Relaxed structures: MoPtNi4

In MoPtNi4, one Ni atom in 16 was replaced by Co, Cu or Zn. All runs used one cell of 24 atoms, in which the atoms and the lattice relaxed.

MoPtNi4 (F-43m), relaxed in r2SCAN (our DFT code):
{"group": "F-43m", "cell": {"a": 6.572}, "sites": [["Mo", "4a", 0, 0, 0], ["Ni", "16e", 0.1254, 0.1254, 0.6254], ["Pt", "4c", 0.25, 0.25, 0.25]]}

MoPtNi4 (F-43m), relaxed in PBEsol (our DFT code):
{"group": "F-43m", "cell": {"a": 6.551}, "sites": [["Mo", "4a", 0, 0, 0], ["Ni", "16e", 0.1254, 0.1254, 0.6254], ["Pt", "4c", 0.25, 0.25, 0.25]]}

MoPtNi4 (F-43m), relaxed in SG4 (VASP):
{"group": "F-43m", "cell": {"a": 6.553}, "sites": [["Mo", "4a", 0, 0, 0], ["Ni", "16e", 0.1253, 0.1253, 0.6253], ["Pt", "4c", 0.25, 0.25, 0.25]]}

MoPtNi4 (F-43m), relaxed in r2SCAN+rVV10 (our DFT code):
{"group": "F-43m", "cell": {"a": 6.552}, "sites": [["Mo", "4a", 0, 0, 0], ["Ni", "16e", 0.1253, 0.1253, 0.6253], ["Pt", "4c", 0.25, 0.25, 0.25]]}

MoPtNi4 (F-43m), relaxed in HSE06 (our DFT code):
{"group": "F-43m", "cell": {"a": 6.553}, "sites": [["Mo", "4a", 0, 0, 0], ["Ni", "16e", 0.1256, 0.1256, 0.6256], ["Pt", "4c", 0.25, 0.25, 0.25]]}

MoPtNi4 (F-43m), relaxed in HSEsol (our DFT code):
{"group": "F-43m", "cell": {"a": 6.496}, "sites": [["Mo", "4a", 0, 0, 0], ["Ni", "16e", 0.1256, 0.1256, 0.6256], ["Pt", "4c", 0.25, 0.25, 0.25]]}

Co substituting for Ni in MoPtNi4 (F-43m), 1 in 16, relaxed in r2SCAN (our DFT code):
{"group": "R3m", "cell": {"a": 9.287, "c": 11.388}, "sites": [["Co", "3a", 0, 0, 0.6257], ["Mo", "3a", 0, 0, 0.0006], ["Mo", "9b", 0.1687, 0.3374, 0.3326], ["Ni", "9b", 0.0831, 0.1662, 0.791], ["Ni", "9b", 0.1666, 0.0833, 0.4589], ["Ni", "9b", 0.1668, 0.3337, 0.9589], ["Ni", "18c", 0.0005, 0.2503, 0.1251], ["Pt", "3a", 0, 0, 0.2497], ["Pt", "9b", 0.1672, 0.3343, 0.5831]]}

Co substituting for Ni in MoPtNi4 (F-43m), 1 in 16, relaxed in PBEsol (our DFT code):
{"group": "R3m", "cell": {"a": 9.257, "c": 11.353}, "sites": [["Co", "3a", 0, 0, 0.6255], ["Mo", "3a", 0, 0, 0.0005], ["Mo", "9b", 0.1686, 0.3372, 0.3327], ["Ni", "9b", 0.0831, 0.1662, 0.791], ["Ni", "9b", 0.1667, 0.0833, 0.4588], ["Ni", "9b", 0.1668, 0.3336, 0.9589], ["Ni", "18c", 0.0005, 0.2503, 0.125], ["Pt", "3a", 0, 0, 0.2497], ["Pt", "9b", 0.167, 0.334, 0.5832]]}

Co substituting for Ni in MoPtNi4 (F-43m), 1 in 16, relaxed in SG4 (VASP):
{"group": "R3m", "cell": {"a": 9.259, "c": 11.353}, "sites": [["Co", "3a", 0, 0, 0.6255], ["Mo", "3a", 0, 0, 0.0005], ["Mo", "9b", 0.1685, 0.3371, 0.3327], ["Ni", "9b", 0.0831, 0.1662, 0.791], ["Ni", "9b", 0.1666, 0.0833, 0.4589], ["Ni", "9b", 0.1668, 0.3336, 0.9589], ["Ni", "18c", 0.0005, 0.2503, 0.125], ["Pt", "3a", 0, 0, 0.2497], ["Pt", "9b", 0.167, 0.334, 0.5832]]}

Co substituting for Ni in MoPtNi4 (F-43m), 1 in 16, relaxed in r2SCAN+rVV10 (our DFT code):
{"group": "R3m", "cell": {"a": 9.258, "c": 11.353}, "sites": [["Co", "3a", 0, 0, 0.6256], ["Mo", "3a", 0, 0, 0.0005], ["Mo", "9b", 0.1686, 0.3372, 0.3327], ["Ni", "9b", 0.0831, 0.1662, 0.791], ["Ni", "9b", 0.1666, 0.0833, 0.4589], ["Ni", "9b", 0.1669, 0.3337, 0.9589], ["Ni", "18c", 0.0005, 0.2503, 0.125], ["Pt", "3a", 0, 0, 0.2498], ["Pt", "9b", 0.1671, 0.3343, 0.5831]]}

Co substituting for Ni in MoPtNi4 (F-43m), 1 in 16, relaxed in HSE06 (our DFT code):
{"group": "R3m", "cell": {"a": 9.294, "c": 11.274}, "sites": [["Co", "3a", 0, 0, 0.6258], ["Mo", "3a", 0, 0, 0.0011], ["Mo", "9b", 0.1674, 0.3348, 0.3327], ["Ni", "9b", 0.083, 0.166, 0.7889], ["Ni", "9b", 0.1663, 0.0831, 0.4607], ["Ni", "9b", 0.167, 0.3339, 0.9593], ["Ni", "18c", 0.0007, 0.2508, 0.125], ["Pt", "3a", 0, 0, 0.2502], ["Pt", "9b", 0.1681, 0.3362, 0.5828]]}

Co substituting for Ni in MoPtNi4 (F-43m), 1 in 16, relaxed in HSEsol (our DFT code):
{"group": "R3m", "cell": {"a": 9.21, "c": 11.183}, "sites": [["Co", "3a", 0, 0, 0.6258], ["Mo", "3a", 0, 0, 0.001], ["Mo", "9b", 0.1676, 0.3351, 0.3326], ["Ni", "9b", 0.083, 0.166, 0.7893], ["Ni", "9b", 0.1663, 0.0832, 0.4604], ["Ni", "9b", 0.167, 0.334, 0.9592], ["Ni", "18c", 0.0006, 0.2507, 0.125], ["Pt", "3a", 0, 0, 0.25], ["Pt", "9b", 0.1679, 0.3358, 0.5829]]}

Cu substituting for Ni in MoPtNi4 (F-43m), 1 in 16, relaxed in r2SCAN (our DFT code):
{"group": "R3m", "cell": {"a": 9.31, "c": 11.393}, "sites": [["Cu", "3a", 0, 0, 0.6247], ["Mo", "3a", 0, 0, 0.9992], ["Mo", "9b", 0.0059, 0.503, 0.0013], ["Ni", "9b", 0.0005, 0.5003, 0.625], ["Ni", "9b", 0.0832, 0.1664, 0.7919], ["Ni", "9b", 0.1678, 0.0839, 0.4578], ["Ni", "18c", 0.0004, 0.2502, 0.1247], ["Pt", "3a", 0, 0, 0.2504], ["Pt", "9b", 0.0002, 0.5001, 0.2499]]}

Cu substituting for Ni in MoPtNi4 (F-43m), 1 in 16, relaxed in PBEsol (our DFT code):
{"group": "R3m", "cell": {"a": 9.281, "c": 11.352}, "sites": [["Cu", "3a", 0, 0, 0.6247], ["Mo", "3a", 0, 0, 0.9993], ["Mo", "9b", 0.0056, 0.5028, 0.0012], ["Ni", "9b", 0.0005, 0.5003, 0.6251], ["Ni", "9b", 0.0832, 0.1664, 0.7918], ["Ni", "9b", 0.1678, 0.0839, 0.4578], ["Ni", "18c", 0.0004, 0.2501, 0.1247], ["Pt", "3a", 0, 0, 0.2504], ["Pt", "9b", 0, 0.5, 0.2498]]}

Cu substituting for Ni in MoPtNi4 (F-43m), 1 in 16, relaxed in SG4 (VASP):
{"group": "R3m", "cell": {"a": 9.283, "c": 11.355}, "sites": [["Cu", "3a", 0, 0, 0.6247], ["Mo", "3a", 0, 0, 0.9993], ["Mo", "9b", 0.0055, 0.5028, 0.0011], ["Ni", "9b", 0.0005, 0.5002, 0.6251], ["Ni", "9b", 0.0832, 0.1664, 0.7919], ["Ni", "9b", 0.1678, 0.0839, 0.4578], ["Ni", "18c", 0.0004, 0.2501, 0.1247], ["Pt", "3a", 0, 0, 0.2504], ["Pt", "9b", 0.1667, 0.3333, 0.5832]]}

Cu substituting for Ni in MoPtNi4 (F-43m), 1 in 16, relaxed in r2SCAN+rVV10 (our DFT code):
{"group": "R3m", "cell": {"a": 9.281, "c": 11.356}, "sites": [["Cu", "3a", 0, 0, 0.6247], ["Mo", "3a", 0, 0, 0.9992], ["Mo", "9b", 0.0056, 0.5028, 0.0012], ["Ni", "9b", 0.0006, 0.5003, 0.625], ["Ni", "9b", 0.0832, 0.1664, 0.7918], ["Ni", "9b", 0.1678, 0.0839, 0.4578], ["Ni", "18c", 0.0004, 0.2501, 0.1247], ["Pt", "3a", 0, 0, 0.2504], ["Pt", "9b", 0.0002, 0.5001, 0.2499]]}

Cu substituting for Ni in MoPtNi4 (F-43m), 1 in 16, relaxed in HSE06 (our DFT code):
{"group": "R3m", "cell": {"a": 9.26, "c": 11.432}, "sites": [["Cu", "3a", 0, 0, 0.6246], ["Mo", "3a", 0, 0, 0.9996], ["Mo", "9b", 0.0089, 0.5045, 0.0011], ["Ni", "9b", 0.0001, 0.5, 0.6249], ["Ni", "9b", 0.0828, 0.1656, 0.7918], ["Ni", "9b", 0.1679, 0.084, 0.4585], ["Ni", "18c", 0.0005, 0.2508, 0.1243], ["Pt", "3a", 0, 0, 0.2506], ["Pt", "9b", 0.1669, 0.3338, 0.5835]]}

Cu substituting for Ni in MoPtNi4 (F-43m), 1 in 16, relaxed in HSEsol (our DFT code):
{"group": "R3m", "cell": {"a": 9.181, "c": 11.325}, "sites": [["Cu", "3a", 0, 0, 0.6245], ["Mo", "3a", 0, 0, 0.9995], ["Mo", "9b", 0.0081, 0.5041, 0.0011], ["Ni", "9b", 0.0002, 0.5001, 0.6249], ["Ni", "9b", 0.0829, 0.1657, 0.7917], ["Ni", "9b", 0.1679, 0.084, 0.4585], ["Ni", "18c", 0.0005, 0.2507, 0.1244], ["Pt", "3a", 0, 0, 0.2506], ["Pt", "9b", 0.1669, 0.3337, 0.5835]]}

Zn substituting for Ni in MoPtNi4 (F-43m), 1 in 16, relaxed in r2SCAN (our DFT code):
{"group": "R3m", "cell": {"a": 9.334, "c": 11.397}, "sites": [["Mo", "3a", 0, 0, 0.9988], ["Mo", "9b", 0.0112, 0.5056, 0.0024], ["Ni", "9b", 0.0008, 0.5004, 0.6249], ["Ni", "9b", 0.0835, 0.167, 0.7913], ["Ni", "9b", 0.1685, 0.0842, 0.4583], ["Ni", "18c", 0.0003, 0.2499, 0.1246], ["Pt", "3a", 0, 0, 0.2507], ["Pt", "9b", 0.1674, 0.3347, 0.5825], ["Zn", "3a", 0, 0, 0.6244]]}

Zn substituting for Ni in MoPtNi4 (F-43m), 1 in 16, relaxed in PBEsol (our DFT code):
{"group": "R3m", "cell": {"a": 9.305, "c": 11.356}, "sites": [["Mo", "3a", 0, 0, 0.9988], ["Mo", "9b", 0.0109, 0.5054, 0.0023], ["Ni", "9b", 0.0008, 0.5004, 0.625], ["Ni", "9b", 0.0835, 0.167, 0.7913], ["Ni", "9b", 0.1685, 0.0842, 0.4583], ["Ni", "18c", 0.0003, 0.2499, 0.1247], ["Pt", "3a", 0, 0, 0.2506], ["Pt", "9b", 0.1675, 0.3351, 0.5824], ["Zn", "3a", 0, 0, 0.6245]]}

Zn substituting for Ni in MoPtNi4 (F-43m), 1 in 16, relaxed in SG4 (VASP):
{"group": "R3m", "cell": {"a": 9.306, "c": 11.361}, "sites": [["Mo", "3a", 0, 0, 0.9989], ["Mo", "9b", 0.0107, 0.5053, 0.0022], ["Ni", "9b", 0.0008, 0.5004, 0.625], ["Ni", "9b", 0.0835, 0.1671, 0.7915], ["Ni", "9b", 0.1685, 0.0843, 0.4582], ["Ni", "18c", 0.0003, 0.2499, 0.1247], ["Pt", "3a", 0, 0, 0.2507], ["Pt", "9b", 0.1675, 0.335, 0.5824], ["Zn", "3a", 0, 0, 0.6245]]}

Zn substituting for Ni in MoPtNi4 (F-43m), 1 in 16, relaxed in r2SCAN+rVV10 (our DFT code):
{"group": "R3m", "cell": {"a": 9.304, "c": 11.36}, "sites": [["Mo", "3a", 0, 0, 0.9988], ["Mo", "9b", 0.0107, 0.5054, 0.0022], ["Ni", "9b", 0.0009, 0.5004, 0.6249], ["Ni", "9b", 0.0835, 0.167, 0.7913], ["Ni", "9b", 0.1685, 0.0842, 0.4584], ["Ni", "18c", 0.0003, 0.2499, 0.1247], ["Pt", "3a", 0, 0, 0.2507], ["Pt", "9b", 0.1673, 0.3347, 0.5826], ["Zn", "3a", 0, 0, 0.6244]]}

Zn substituting for Ni in MoPtNi4 (F-43m), 1 in 16, relaxed in HSE06 (our DFT code):
{"group": "R3m", "cell": {"a": 9.328, "c": 11.331}, "sites": [["Mo", "3a", 0, 0, 0.0002], ["Mo", "9b", 0.0139, 0.5069, 0.0034], ["Ni", "9b", 0.0005, 0.5002, 0.6248], ["Ni", "9b", 0.0832, 0.1664, 0.7909], ["Ni", "9b", 0.1686, 0.0843, 0.4589], ["Ni", "18c", 0.0004, 0.2503, 0.124], ["Pt", "3a", 0, 0, 0.2509], ["Pt", "9b", 0.1676, 0.3352, 0.5822], ["Zn", "3a", 0, 0, 0.6243]]}

Zn substituting for Ni in MoPtNi4 (F-43m), 1 in 16, relaxed in HSEsol (our DFT code):
{"group": "R3m", "cell": {"a": 9.244, "c": 11.237}, "sites": [["Mo", "3a", 0, 0, 0], ["Mo", "9b", 0.0132, 0.5066, 0.003], ["Ni", "9b", 0.0006, 0.5003, 0.6248], ["Ni", "9b", 0.0832, 0.1664, 0.7908], ["Ni", "9b", 0.1686, 0.0843, 0.4589], ["Ni", "18c", 0.0004, 0.2503, 0.1242], ["Pt", "3a", 0, 0, 0.251], ["Pt", "9b", 0.1676, 0.3352, 0.5823], ["Zn", "3a", 0, 0, 0.6242]]}
